Relaxed structures: Os

Biaxial strain was applied to pure Os in the (0001) plane. Positive strain is tensile. The atoms and the rest of the lattice relaxed, so that the only stress is the imposed one.

Os (P63/mmc), +0.75% biaxial strain in the (0001) plane, relaxed in PBEsol (VASP):
{"group": "P6_3/mmc", "cell": {"a": 2.75, "c": 4.293}, "sites": [["Os", "2c", "1/3", "2/3", 0.25]]}

Os (P63/mmc), +1.5% biaxial strain in the (0001) plane, relaxed in PBEsol (VASP):
{"group": "P6_3/mmc", "cell": {"a": 2.77, "c": 4.275}, "sites": [["Os", "2c", "1/3", "2/3", 0.25]]}

Os (P63/mmc), +2.25% biaxial strain in the (0001) plane, relaxed in PBEsol (VASP):
{"group": "P6_3/mmc", "cell": {"a": 2.791, "c": 4.256}, "sites": [["Os", "2c", "1/3", "2/3", 0.25]]}

Os (P63/mmc), +2.25% biaxial strain in the (0001) plane, other dimensions held, relaxed in PBEsol (VASP):
{"group": "P6_3/mmc", "cell": {"a": 2.791, "c": 4.311}, "sites": [["Os", "2c", "1/3", "2/3", 0.25]]}
